Relaxed structures: SnGeSSe

Films of SnGeSSe with (100) faces were cut to different thicknesses. Each has the bulk's composition, and bare surfaces. Indices refer to the conventional cell of the ordered crystal (Pmmn). The in-plane lattice was held at the bulk's, and all atoms relaxed.

The (100) surface of SnGeSSe (Pmmn), 4.0 Å film, relaxed in PBEsol:
8
Lattice="5.6558 0 0 0 7.9846 0 0 0 14.9887" pbc="T T F"
Sn 2.828 6.93 6.489
Ge 2.828 3.013 6.65
Se 0 3.086 6.628
S 0 6.933 6.914
S 2.828 1.052 8.075
Ge 0 4.972 8.339
Se 2.828 4.899 8.361
Sn 0 1.055 8.5

The (100) surface of SnGeSSe (Pmmn), 6.0 Å film, relaxed in PBEsol:
12
Lattice="5.6558 0 0 0 7.9846 0 0 0 16.9774" pbc="T T F"
Sn 2.828 7.032 6.455
Se 0 2.969 6.589
S 0 6.967 6.706
Ge 2.828 2.966 6.77
Sn 0 0.963 8.489
S 2.828 0.997 8.489
Se 2.828 4.983 8.489
Ge 0 5.051 8.489
Ge 2.828 2.966 10.208
S 0 6.967 10.272
Se 0 2.969 10.389
Sn 2.828 7.032 10.522

The (100) surface of SnGeSSe (Pmmn), 8.0 Å film, relaxed in PBEsol:
16
Lattice="5.6558 0 0 0 7.9846 0 0 0 18.9661" pbc="T T F"
Sn 2.828 6.982 6.379
Se 0 3.058 6.499
Ge 2.828 2.938 6.559
S 0 6.896 6.695
S 2.828 1.049 8.072
Se 2.828 4.889 8.215
Ge 0 4.972 8.183
Sn 0 1.003 8.353
Sn 2.828 6.982 10.613
Ge 2.828 3.013 10.783
Se 0 3.096 10.751
S 0 6.936 10.894
S 2.828 1.089 12.271
Ge 0 5.047 12.407
Se 2.828 4.927 12.467
Sn 0 1.002 12.587

The (100) surface of SnGeSSe (Pmmn), 9.9 Å film, relaxed in PBEsol:
20
Lattice="5.6558 0 0 0 7.9846 0 0 0 20.9548" pbc="T T F"
Se 0 3.057 6.546
Sn 2.828 7.049 6.496
Ge 2.828 2.908 6.687
S 0 6.907 6.711
S 2.828 1.052 8.333
Ge 0 4.989 8.332
Sn 0 0.98 8.449
Se 2.828 4.893 8.403
Se 0 3.114 10.477
Ge 2.828 3.106 10.477
S 0 6.901 10.477
Sn 2.828 7.008 10.477
Sn 0 0.98 12.506
S 2.828 1.052 12.622
Se 2.828 4.893 12.552
Ge 0 4.989 12.623
S 0 6.907 14.243
Ge 2.828 2.908 14.268
Se 0 3.057 14.409
Sn 2.828 7.049 14.459
